Relaxed structures: Li8HfO6

A uniaxial stress strained Li8HfO6 along [0001]. Positive strain is tensile. Indices refer to the conventional cell of the ordered crystal (R-3). The atoms and the rest of the lattice relaxed, so that the only stress is the imposed one.

Li8HfO6 (R-3), +1% uniaxial strain along [0001], relaxed in PBE (VASP):
{"group": "R-3", "cell": {"a": 5.479, "c": 15.638}, "sites": [["Hf", "3a", 0, 0, 0], ["Li", "6c", 0, 0, 0.3451], ["Li", "18f", 0.0188, 0.6441, 0.8789], ["O", "18f", 0.0116, 0.6964, 0.0808]]}

Li8HfO6 (R-3), +2% uniaxial strain along [0001], relaxed in PBE (VASP):
{"group": "R-3", "cell": {"a": 5.468, "c": 15.793}, "sites": [["Hf", "3a", 0, 0, 0], ["Li", "6c", 0, 0, 0.345], ["Li", "18f", 0.0184, 0.374, 0.8792], ["O", "18f", 0.0114, 0.3151, 0.0805]]}

Li8HfO6 (R-3), +3% uniaxial strain along [0001], relaxed in PBE (VASP):
{"group": "R-3", "cell": {"a": 5.456, "c": 15.948}, "sites": [["Hf", "3a", 0, 0, 0], ["Li", "6c", 0, 0, 0.3448], ["Li", "18f", 0.0179, 0.3732, 0.8795], ["O", "18f", 0.0111, 0.315, 0.0803]]}

Li8HfO6 (R-3), +3% uniaxial strain along [0001], other dimensions held, relaxed in PBE (VASP):
{"group": "R-3", "cell": {"a": 5.492, "c": 15.948}, "sites": [["Hf", "3a", 0, 0, 0], ["Li", "6c", 0, 0, 0.3458], ["Li", "18f", 0.0188, 0.6445, 0.8796], ["O", "18f", 0.0119, 0.6975, 0.0803]]}
